Relaxed structures: CsPbBr3

Biaxial strain was applied to CsPbBr3 in the (110) plane. Positive strain is tensile. Indices refer to the conventional cell of the ordered crystal (I4/mcm). The atoms and the rest of the lattice relaxed, so that the only stress is the imposed one.

CsPbBr3 (I4/mcm), relaxed in r2SCAN (our DFT code):
{"group": "I4/mcm", "cell": {"a": 8.223, "c": 12.052}, "sites": [["Br", "4a", 0, 0, 0.25], ["Br", "8h", 0.1881, 0.3119, 0.5], ["Cs", "4b", 0, 0.5, 0.25], ["Pb", "4c", 0, 0, 0]]}

CsPbBr3 (I4/mcm), -0.8% biaxial strain in the (110) plane, relaxed in r2SCAN (our DFT code):
{"group": "Fmmm", "cell": {"a": 11.535, "b": 11.683, "c": 11.956}, "sites": [["Br", "8f", 0.25, 0.25, 0.25], ["Br", "8g", 0.1897, 0, 0.5], ["Br", "8h", 0, 0.1868, 0], ["Cs", "8i", 0, 0, 0.2499], ["Pb", "8e", 0.25, 0.25, 0]]}

CsPbBr3 (I4/mcm), -0.8% biaxial strain in the (110) plane, relaxed in PBEsol (our DFT code):
{"group": "Fmmm", "cell": {"a": 11.381, "b": 11.529, "c": 11.816}, "sites": [["Br", "8f", 0.25, 0.25, 0.25], ["Br", "8g", 0.1862, 0, 0.5], ["Br", "8h", 0, 0.1827, 0], ["Cs", "8i", 0, 0, 0.25], ["Pb", "8e", 0.25, 0.25, 0]]}

CsPbBr3 (I4/mcm), -0.8% biaxial strain in the (110) plane, relaxed in LDA (CP2K):
{"group": "Fmmm", "cell": {"a": 11.104, "b": 11.263, "c": 11.695}, "sites": [["Br", "8f", 0.25, 0.25, 0.25], ["Br", "8g", 0.1803, 0, 0], ["Br", "8h", 0, 0.1761, 0.5], ["Cs", "8i", 0, 0, 0.2498], ["Pb", "8e", 0.25, 0.25, 0]]}

CsPbBr3 (I4/mcm), +0.8% biaxial strain in the (110) plane, relaxed in r2SCAN (our DFT code):
{"group": "Fmmm", "cell": {"a": 11.575, "b": 11.721, "c": 12.148}, "sites": [["Br", "8f", 0.25, 0.25, 0.25], ["Br", "8g", 0.1892, 0, 0], ["Br", "8h", 0, 0.1864, 0.5], ["Cs", "8i", 0, 0, 0.2502], ["Pb", "8e", 0.25, 0.25, 0]]}

CsPbBr3 (I4/mcm), +0.8% biaxial strain in the (110) plane, relaxed in PBEsol (our DFT code):
{"group": "Fmmm", "cell": {"a": 11.419, "b": 11.565, "c": 12.007}, "sites": [["Br", "8f", 0.25, 0.25, 0.25], ["Br", "8g", 0.1856, 0, 0], ["Br", "8h", 0, 0.1824, 0.5], ["Cs", "8i", 0, 0, 0.25], ["Pb", "8e", 0.25, 0.25, 0]]}

CsPbBr3 (I4/mcm), +0.8% biaxial strain in the (110) plane, relaxed in LDA (CP2K):
{"group": "Fmmm", "cell": {"a": 11.128, "b": 11.283, "c": 11.884}, "sites": [["Br", "8f", 0.25, 0.25, 0.25], ["Br", "8g", 0.1787, 0, 0.5], ["Br", "8h", 0, 0.1747, 0], ["Cs", "8i", 0, 0, 0.2501], ["Pb", "8e", 0.25, 0.25, 0]]}

CsPbBr3 (I4/mcm), +1.6% biaxial strain in the (110) plane, relaxed in r2SCAN (our DFT code):
{"group": "Fmmm", "cell": {"a": 11.524, "b": 11.814, "c": 12.245}, "sites": [["Br", "8f", 0.25, 0.25, 0.25], ["Br", "8g", 0.1901, 0, 0.5], ["Br", "8h", 0, 0.1847, 0], ["Cs", "8i", 0, 0, 0.2496], ["Pb", "8e", 0.25, 0.25, 0]]}

CsPbBr3 (I4/mcm), +1.6% biaxial strain in the (110) plane, relaxed in PBEsol (our DFT code):
{"group": "Fmmm", "cell": {"a": 11.365, "b": 11.657, "c": 12.102}, "sites": [["Br", "8f", 0.25, 0.25, 0.25], ["Br", "8g", 0.1868, 0, 0.5], ["Br", "8h", 0, 0.1805, 0], ["Cs", "8i", 0, 0, 0.2499], ["Pb", "8e", 0.25, 0.25, 0]]}

CsPbBr3 (I4/mcm), +1.6% biaxial strain in the (110) plane, relaxed in LDA (CP2K):
{"group": "Fmmm", "cell": {"a": 11.063, "b": 11.372, "c": 11.978}, "sites": [["Br", "8f", 0.25, 0.25, 0.25], ["Br", "8g", 0.1797, 0, 0.5], ["Br", "8h", 0, 0.1721, 0], ["Cs", "8i", 0, 0, 0.2502], ["Pb", "8e", 0.25, 0.25, 0]]}

CsPbBr3 (I4/mcm), +1.6% biaxial strain in the (110) plane, other dimensions held, relaxed in r2SCAN (our DFT code):
{"group": "Fmmm", "cell": {"a": 11.628, "b": 11.814, "c": 12.245}, "sites": [["Br", "8f", 0.25, 0.25, 0.25], ["Br", "8g", 0.1912, 0, 0.5], ["Br", "8h", 0, 0.1879, 0], ["Cs", "8i", 0, 0, 0.2496], ["Pb", "8e", 0.25, 0.25, 0]]}

CsPbBr3 (I4/mcm), +1.6% biaxial strain in the (110) plane, other dimensions held, relaxed in PBEsol (our DFT code):
{"group": "Fmmm", "cell": {"a": 11.473, "b": 11.657, "c": 12.102}, "sites": [["Br", "8f", 0.25, 0.25, 0.25], ["Br", "8g", 0.1877, 0, 0.5], ["Br", "8h", 0, 0.1839, 0], ["Cs", "8i", 0, 0, 0.2499], ["Pb", "8e", 0.25, 0.25, 0]]}

CsPbBr3 (I4/mcm), +1.6% biaxial strain in the (110) plane, other dimensions held, relaxed in LDA (CP2K):
{"group": "Fmmm", "cell": {"a": 11.193, "b": 11.372, "c": 11.978}, "sites": [["Br", "8f", 0.25, 0.25, 0.25], ["Br", "8g", 0.1802, 0, 0.5], ["Br", "8h", 0, 0.1758, 0], ["Cs", "8i", 0, 0, 0.25], ["Pb", "8e", 0.25, 0.25, 0]]}
